Relaxed structures: In4P2AsSb

A uniaxial stress strained In4P2AsSb along [001]. Positive strain is tensile. Indices refer to the conventional cell of the ordered crystal (Pm). The atoms and the rest of the lattice relaxed, so that the only stress is the imposed one.

In4P2AsSb (Pm), relaxed in r2SCAN (VASP):
{"group": "Pm", "cell": {"a": 7.498, "b": 4.323, "c": 7.513, "beta": 109.42}, "sites": [["As", "1b", 0.3766, 0.5, 0.6272], ["In", "1a", 0.0071, 0, 0.0193], ["In", "1a", 0.4845, 0, 0.488], ["In", "1b", 0.0073, 0.5, 0.4826], ["In", "1b", 0.5012, 0.5, 0.0079], ["P", "1a", 0.3744, 0, 0.1249], ["P", "1b", 0.8741, 0.5, 0.1232], ["Sb", "1a", 0.8749, 0, 0.6268]]}

In4P2AsSb (Pm), -0.75% uniaxial strain along [001], relaxed in r2SCAN (VASP):
{"group": "Pm", "cell": {"a": 7.457, "b": 4.335, "c": 7.492, "beta": 109.06}, "sites": [["As", "1b", 0.6269, 0.5, 0.3762], ["In", "1a", 0.0198, 0, 0.0075], ["In", "1a", 0.4882, 0, 0.4843], ["In", "1b", 0.0084, 0.5, 0.5019], ["In", "1b", 0.4834, 0.5, 0.0075], ["P", "1a", 0.1242, 0, 0.3743], ["P", "1b", 0.1228, 0.5, 0.8742], ["Sb", "1a", 0.6263, 0, 0.874]]}

In4P2AsSb (Pm), -0.75% uniaxial strain along [001], relaxed in PBEsol (VASP):
{"group": "Pm", "cell": {"a": 7.425, "b": 4.315, "c": 7.457, "beta": 109.05}, "sites": [["As", "1b", 0.6271, 0.5, 0.3765], ["In", "1a", 0.0203, 0, 0.0076], ["In", "1a", 0.4877, 0, 0.4844], ["In", "1b", 0.0087, 0.5, 0.5019], ["In", "1b", 0.4831, 0.5, 0.0074], ["P", "1a", 0.1238, 0, 0.3742], ["P", "1b", 0.1225, 0.5, 0.8738], ["Sb", "1a", 0.6267, 0, 0.8741]]}

In4P2AsSb (Pm), +0.75% uniaxial strain along [001], relaxed in r2SCAN (VASP):
{"group": "Pm", "cell": {"a": 7.502, "b": 4.312, "c": 7.569, "beta": 109.76}, "sites": [["As", "1b", 0.377, 0.5, 0.6275], ["In", "1a", 0.0066, 0, 0.0187], ["In", "1a", 0.4846, 0, 0.4877], ["In", "1b", 0.007, 0.5, 0.482], ["In", "1b", 0.5006, 0.5, 0.0075], ["P", "1a", 0.3745, 0, 0.1256], ["P", "1b", 0.8741, 0.5, 0.1236], ["Sb", "1a", 0.8756, 0, 0.6274]]}

In4P2AsSb (Pm), +0.75% uniaxial strain along [001], relaxed in PBEsol (VASP):
{"group": "Pm", "cell": {"a": 7.466, "b": 4.291, "c": 7.538, "beta": 109.75}, "sites": [["As", "1b", 0.3773, 0.5, 0.6279], ["In", "1a", 0.0066, 0, 0.0191], ["In", "1a", 0.4846, 0, 0.4872], ["In", "1b", 0.0068, 0.5, 0.4816], ["In", "1b", 0.5005, 0.5, 0.0077], ["P", "1a", 0.3745, 0, 0.1254], ["P", "1b", 0.8737, 0.5, 0.1233], ["Sb", "1a", 0.8758, 0, 0.6278]]}

In4P2AsSb (Pm), +1.5% uniaxial strain along [001], relaxed in r2SCAN (VASP):
{"group": "Pm", "cell": {"a": 7.506, "b": 4.301, "c": 7.626, "beta": 110.1}, "sites": [["As", "1b", 0.3774, 0.5, 0.6278], ["In", "1a", 0.0062, 0, 0.0183], ["In", "1a", 0.4846, 0, 0.4874], ["In", "1b", 0.0067, 0.5, 0.4813], ["In", "1b", 0.5, 0.5, 0.007], ["P", "1a", 0.3747, 0, 0.1262], ["P", "1b", 0.8741, 0.5, 0.124], ["Sb", "1a", 0.8764, 0, 0.628]]}

In4P2AsSb (Pm), +1.5% uniaxial strain along [001], relaxed in PBEsol (VASP):
{"group": "Pm", "cell": {"a": 7.47, "b": 4.28, "c": 7.594, "beta": 110.09}, "sites": [["As", "1b", 0.3777, 0.5, 0.6282], ["In", "1a", 0.0061, 0, 0.0185], ["In", "1a", 0.4847, 0, 0.487], ["In", "1b", 0.0065, 0.5, 0.4809], ["In", "1b", 0.4999, 0.5, 0.0072], ["P", "1a", 0.3747, 0, 0.1261], ["P", "1b", 0.8737, 0.5, 0.1237], ["Sb", "1a", 0.8766, 0, 0.6284]]}

In4P2AsSb (Pm), +1.5% uniaxial strain along [001], other dimensions held, relaxed in r2SCAN (VASP):
{"group": "Pm", "cell": {"a": 7.51, "b": 4.325, "c": 7.626, "beta": 109.66}, "sites": [["As", "1b", 0.3769, 0.5, 0.6275], ["In", "1a", 0.0065, 0, 0.0182], ["In", "1a", 0.4845, 0, 0.4874], ["In", "1b", 0.0065, 0.5, 0.4816], ["In", "1b", 0.5003, 0.5, 0.0069], ["P", "1a", 0.3749, 0, 0.1262], ["P", "1b", 0.8745, 0.5, 0.1243], ["Sb", "1a", 0.876, 0, 0.6279]]}

In4P2AsSb (Pm), +1.5% uniaxial strain along [001], other dimensions held, relaxed in PBEsol (VASP):
{"group": "Pm", "cell": {"a": 7.474, "b": 4.301, "c": 7.594, "beta": 109.64}, "sites": [["As", "1b", 0.3771, 0.5, 0.6278], ["In", "1a", 0.0065, 0, 0.0186], ["In", "1a", 0.4846, 0, 0.4869], ["In", "1b", 0.0063, 0.5, 0.481], ["In", "1b", 0.5002, 0.5, 0.0071], ["P", "1a", 0.3749, 0, 0.1261], ["P", "1b", 0.8741, 0.5, 0.124], ["Sb", "1a", 0.8762, 0, 0.6284]]}
